Relaxed structures: MgHg4Te5

Shear strain was applied to MgHg4Te5 between [110] and [001]. The strain is the decrease of the right angle between them, in hundredths of a radian. Indices refer to the conventional cell of the ordered crystal (I-4m2). On the cubic axes of the simpler crystal in which Mg and Hg aren't told apart, [001] is of the type <100> and [110] is of the type <100>. Only the atoms relaxed in the strained cells.

MgHg4Te5 (I-4m2), +0.75% shear strain between [110] and [001], relaxed in PBEsol (VASP):
{"group": "C2", "cell": {"a": 6.523, "b": 6.523, "c": 16.454, "beta": 101.0}, "sites": [["Hg", "4c", 0.1003, 0.9995, 0.1983], ["Hg", "4c", 0.1998, 0.4992, 0.3993], ["Mg", "2a", 0, 0.4988, 0], ["Te", "2b", 0, 0.7506, 0.5], ["Te", "4c", 0.1001, 0.2505, 0.7012], ["Te", "4c", 0.2005, 0.7511, 0.9029]]}

MgHg4Te5 (I-4m2), +1.5% shear strain between [110] and [001], relaxed in PBEsol (VASP):
{"group": "C2", "cell": {"a": 6.523, "b": 6.523, "c": 16.431, "beta": 100.59}, "sites": [["Hg", "4c", 0.1013, 0.9991, 0.1983], ["Hg", "4c", 0.1999, 0.4983, 0.3993], ["Mg", "2a", 0, 0.4975, 0], ["Te", "2b", 0, 0.7514, 0.5], ["Te", "4c", 0.0998, 0.2511, 0.7012], ["Te", "4c", 0.1996, 0.7521, 0.9029]]}

MgHg4Te5 (I-4m2), +2.25% shear strain between [110] and [001], relaxed in PBEsol (VASP):
{"group": "C2", "cell": {"a": 6.523, "b": 6.523, "c": 16.407, "beta": 100.17}, "sites": [["Hg", "4c", 0.1022, 0.9986, 0.1983], ["Hg", "4c", 0.1999, 0.4975, 0.3993], ["Mg", "2a", 0, 0.4963, 0], ["Te", "2b", 0, 0.7521, 0.5], ["Te", "4c", 0.0995, 0.2516, 0.7012], ["Te", "4c", 0.1987, 0.7531, 0.9029]]}
